Relaxed structures: MgCd2S3

Biaxial strain was applied to MgCd2S3 in the (0001) plane. Positive strain is tensile. Indices refer to the conventional cell of the ordered crystal (P-3m1). On the cubic axes of the simpler crystal in which Mg and Cd aren't told apart, (0001) is of the type {111}. The atoms and the rest of the lattice relaxed, so that the only stress is the imposed one.

MgCd2S3 (P-3m1), relaxed in r2SCAN+D4 (VASP):
{"group": "P-3m1", "cell": {"a": 3.785, "c": 9.291}, "sites": [["Cd", "2d", "1/3", "2/3", 0.3287], ["Mg", "1a", 0, 0, 0], ["S", "1b", 0, 0, 0.5], ["S", "2d", "1/3", "2/3", 0.8446]]}

MgCd2S3 (P-3m1), relaxed in LDA (SIESTA):
{"group": "P-3m1", "cell": {"a": 3.745, "c": 9.158}, "sites": [["Cd", "2d", "1/3", "2/3", 0.3297], ["Mg", "1a", 0, 0, 0], ["S", "1b", 0, 0, 0.5], ["S", "2d", "1/3", "2/3", 0.8418]]}

MgCd2S3 (P-3m1), -0.5% biaxial strain in the (0001) plane, relaxed in r2SCAN (VASP):
{"group": "P-3m1", "cell": {"a": 3.782, "c": 9.363}, "sites": [["Cd", "2d", "1/3", "2/3", 0.3287], ["Mg", "1a", 0, 0, 0], ["S", "1b", 0, 0, 0.5], ["S", "2d", "1/3", "2/3", 0.8446]]}

MgCd2S3 (P-3m1), -0.5% biaxial strain in the (0001) plane, relaxed in PBEsol (VASP):
{"group": "P-3m1", "cell": {"a": 3.755, "c": 9.279}, "sites": [["Cd", "2d", "1/3", "2/3", 0.3291], ["Mg", "1a", 0, 0, 0], ["S", "1b", 0, 0, 0.5], ["S", "2d", "1/3", "2/3", 0.8432]]}

MgCd2S3 (P-3m1), -0.5% biaxial strain in the (0001) plane, relaxed in r2SCAN+D4 (VASP):
{"group": "P-3m1", "cell": {"a": 3.766, "c": 9.328}, "sites": [["Cd", "2d", "1/3", "2/3", 0.3286], ["Mg", "1a", 0, 0, 0], ["S", "1b", 0, 0, 0.5], ["S", "2d", "1/3", "2/3", 0.8447]]}

MgCd2S3 (P-3m1), -0.5% biaxial strain in the (0001) plane, relaxed in LDA (SIESTA):
{"group": "P-3m1", "cell": {"a": 3.726, "c": 9.2}, "sites": [["Cd", "2d", "1/3", "2/3", 0.3297], ["Mg", "1a", 0, 0, 0], ["S", "1b", 0, 0, 0.5], ["S", "2d", "1/3", "2/3", 0.842]]}

MgCd2S3 (P-3m1), -1% biaxial strain in the (0001) plane, relaxed in r2SCAN (VASP):
{"group": "P-3m1", "cell": {"a": 3.763, "c": 9.399}, "sites": [["Cd", "2d", "1/3", "2/3", 0.3286], ["Mg", "1a", 0, 0, 0], ["S", "1b", 0, 0, 0.5], ["S", "2d", "1/3", "2/3", 0.8447]]}

MgCd2S3 (P-3m1), -1% biaxial strain in the (0001) plane, relaxed in PBEsol (VASP):
{"group": "P-3m1", "cell": {"a": 3.736, "c": 9.318}, "sites": [["Cd", "2d", "1/3", "2/3", 0.329], ["Mg", "1a", 0, 0, 0], ["S", "1b", 0, 0, 0.5], ["S", "2d", "1/3", "2/3", 0.8434]]}

MgCd2S3 (P-3m1), -1% biaxial strain in the (0001) plane, relaxed in r2SCAN+D4 (VASP):
{"group": "P-3m1", "cell": {"a": 3.747, "c": 9.364}, "sites": [["Cd", "2d", "1/3", "2/3", 0.3285], ["Mg", "1a", 0, 0, 0], ["S", "1b", 0, 0, 0.5], ["S", "2d", "1/3", "2/3", 0.8449]]}

MgCd2S3 (P-3m1), -1% biaxial strain in the (0001) plane, relaxed in LDA (SIESTA):
{"group": "P-3m1", "cell": {"a": 3.707, "c": 9.24}, "sites": [["Cd", "2d", "1/3", "2/3", 0.3296], ["Mg", "1a", 0, 0, 0], ["S", "1b", 0, 0, 0.5], ["S", "2d", "1/3", "2/3", 0.8421]]}

MgCd2S3 (P-3m1), -1.5% biaxial strain in the (0001) plane, relaxed in r2SCAN (VASP):
{"group": "P-3m1", "cell": {"a": 3.744, "c": 9.436}, "sites": [["Cd", "2d", "1/3", "2/3", 0.3285], ["Mg", "1a", 0, 0, 0], ["S", "1b", 0, 0, 0.5], ["S", "2d", "1/3", "2/3", 0.8448]]}

MgCd2S3 (P-3m1), -1.5% biaxial strain in the (0001) plane, relaxed in PBEsol (VASP):
{"group": "P-3m1", "cell": {"a": 3.718, "c": 9.357}, "sites": [["Cd", "2d", "1/3", "2/3", 0.3289], ["Mg", "1a", 0, 0, 0], ["S", "1b", 0, 0, 0.5], ["S", "2d", "1/3", "2/3", 0.8435]]}

MgCd2S3 (P-3m1), -1.5% biaxial strain in the (0001) plane, relaxed in r2SCAN+D4 (VASP):
{"group": "P-3m1", "cell": {"a": 3.728, "c": 9.401}, "sites": [["Cd", "2d", "1/3", "2/3", 0.3284], ["Mg", "1a", 0, 0, 0], ["S", "1b", 0, 0, 0.5], ["S", "2d", "1/3", "2/3", 0.845]]}

MgCd2S3 (P-3m1), -1.5% biaxial strain in the (0001) plane, relaxed in LDA (SIESTA):
{"group": "P-3m1", "cell": {"a": 3.688, "c": 9.28}, "sites": [["Cd", "2d", "1/3", "2/3", 0.3295], ["Mg", "1a", 0, 0, 0], ["S", "1b", 0, 0, 0.5], ["S", "2d", "1/3", "2/3", 0.8422]]}

MgCd2S3 (P-3m1), -1.5% biaxial strain in the (0001) plane, other dimensions held, relaxed in r2SCAN (VASP):
{"group": "P-3m1", "cell": {"a": 3.744, "c": 9.328}, "sites": [["Cd", "2d", "1/3", "2/3", 0.3285], ["Mg", "1a", 0, 0, 0], ["S", "1b", 0, 0, 0.5], ["S", "2d", "1/3", "2/3", 0.845]]}

MgCd2S3 (P-3m1), -1.5% biaxial strain in the (0001) plane, other dimensions held, relaxed in PBEsol (VASP):
{"group": "P-3m1", "cell": {"a": 3.718, "c": 9.24}, "sites": [["Cd", "2d", "1/3", "2/3", 0.3288], ["Mg", "1a", 0, 0, 0], ["S", "1b", 0, 0, 0.5], ["S", "2d", "1/3", "2/3", 0.8437]]}

MgCd2S3 (P-3m1), -1.5% biaxial strain in the (0001) plane, other dimensions held, relaxed in r2SCAN+D4 (VASP):
{"group": "P-3m1", "cell": {"a": 3.728, "c": 9.291}, "sites": [["Cd", "2d", "1/3", "2/3", 0.3284], ["Mg", "1a", 0, 0, 0], ["S", "1b", 0, 0, 0.5], ["S", "2d", "1/3", "2/3", 0.8452]]}

MgCd2S3 (P-3m1), -1.5% biaxial strain in the (0001) plane, other dimensions held, relaxed in LDA (SIESTA):
{"group": "P-3m1", "cell": {"a": 3.688, "c": 9.157}, "sites": [["Cd", "2d", "1/3", "2/3", 0.3294], ["Mg", "1a", 0, 0, 0], ["S", "1b", 0, 0, 0.5], ["S", "2d", "1/3", "2/3", 0.8425]]}
